Orthorhombic Sn2GePb2 from first principles

This crystal was built from Sn2GeSi2 (Imm2; itself made from Si by substitution) by replacing Si by Pb.

The geometry is from r2SCAN (our DFT code, 500 eV cutoff) under symmetry constraints. Values from PBEsol (our DFT code), the machine-learned potential PET-OMAD-S and LDA (VASP) follow a separate relaxation.

Computing times, on virtual CPUs of a shared Intel Xeon (Granite Rapids) server
Method | k-points | One run
r2SCAN (our DFT code) | 7×7×7 | 3.5 min on 4 CPUs
r2SCAN (VASP) | 7×7×7 | not given
PBEsol (our DFT code) | 7×7×7 | 5.2 min on 2 CPUs
LDA (VASP) | 7×7×7 | not given
r2SCAN+rVV10 (VASP) | 7×7×7 | not given
PET-OMAD-S | n/a | under 1 s on 1 CPU
One run is the wall time to compute the 10-atom cell from scratch, at fixed geometry with those k-points, plus any analysis of its bands, orbitals and charges, which differs between methods.

The density of states is a broadened average over interpolated bands, and can be 20% or more from the value at the Fermi level itself.

The crystal is orthorhombic (Imm2). Its primitive cell in extended XYZ format, in Å:
10
Lattice="4.6084 0 0 0 0 -4.6265 2.3042 16.5648 2.3133" pbc="T T T"
Pb 4.608 9.945 0
Pb 4.608 4.958 -2.313
Pb 2.304 6.854 -2.313
Pb 4.608 16.352 0
Ge 2.304 8.384 0
Ge 2.304 14.808 0
Sn 4.608 11.696 -2.313
Sn 2.304 13.356 -2.313
Sn 2.304 1.547 0
Sn 4.608 3.207 0

Property | r2SCAN | PBEsol | PET-OMAD-S | LDA
Formation energy (eV/atom) | 0.146 | 0.194 | 0.169 | 0.194
Volume per atom (Å³) | 35.32 | 34.87 | 34.78 | 34.14
Bulk modulus (GPa) | n/a | 38 | 37 | n/a
Density of states at E_F (states/eV per atom) | 0.18 | 0.20 | n/a | 0.19
Shear modulus (GPa) | n/a | 16 | 14 | n/a
Debye temperature from elasticity (K) | n/a | 154 | 148 | n/a
Highest phonon at Γ (cm⁻¹) | n/a | n/a | 195 | n/a

It has no band gap in r2SCAN, and the states at the Fermi level are mainly Pb p and Sn p.

At 0 K, local-orbital LDA in the program CP2K finds no imaginary vibration at the zone centre. In r2SCAN it is unstable against its elements.